Crystal record: La2Cu2PbSn (P-6m2)

The starting structure is that of LaCuPb (P6_3/mmc), with half of the Pb replaced by Sn in one ordered arrangement.

How was it computed?
The geometry is from r2SCAN (VASP, 500 eV cutoff) under symmetry constraints. Values from PBEsol (GPAW), the machine-learned potential PET-OMAD-S and LDA (VASP) follow a separate relaxation.

Computing times, on virtual CPUs of a shared Intel Xeon server
Method | k-points | One run
r2SCAN (VASP) | 9×9×5 | not given
PBEsol (GPAW) | 9×9×5 | 17 min on 2 CPUs
LDA (VASP) | 9×9×5 | not given
r2SCAN+D3(BJ) (VASP) | 9×9×5 | not given
PET-OMAD-S | n/a | under 1 s on 1 CPU
One run is the wall time to compute the 6-atom cell from scratch, at fixed geometry with those k-points, plus any analysis of its bands, orbitals and charges, which differs between methods.

A machine-learned potential finds that this structure, once disturbed, distorts and gains at least 15 meV per atom. The density of states is a broadened average over interpolated bands, and can be 20% or more from the value at the Fermi level itself.

What does the calculation predict?
Method | Formation energy (eV/atom) | Volume per atom (Å³) | Bulk modulus (GPa) | Density of states at E_F (states/eV per atom)
r2SCAN | −0.610 | 25.51 | n/a | 0.26
PBEsol | −0.525 | 24.46 | n/a | 0.30
PET-OMAD-S | −0.526 | 24.10 | 66 | n/a
LDA | −0.492 | 23.85 | n/a | 0.31

It has no band gap in r2SCAN.

What is known of its stability?
At 0 K, PET-OMAD-S finds it unstable, with imaginary vibration at the zone centre (down to 69i cm⁻¹).

Where are the atoms?
Hexagonal, P-6m2 (No. 187), with a = 4.603 Å, c = 8.341 Å
Cu 1f (2/3, 1/3, 1/2), 1c (1/3, 2/3, 0)
Sn 1e (2/3, 1/3, 0)
La 2g (0, 0, 0.248)
Pb 1d (1/3, 2/3, 1/2)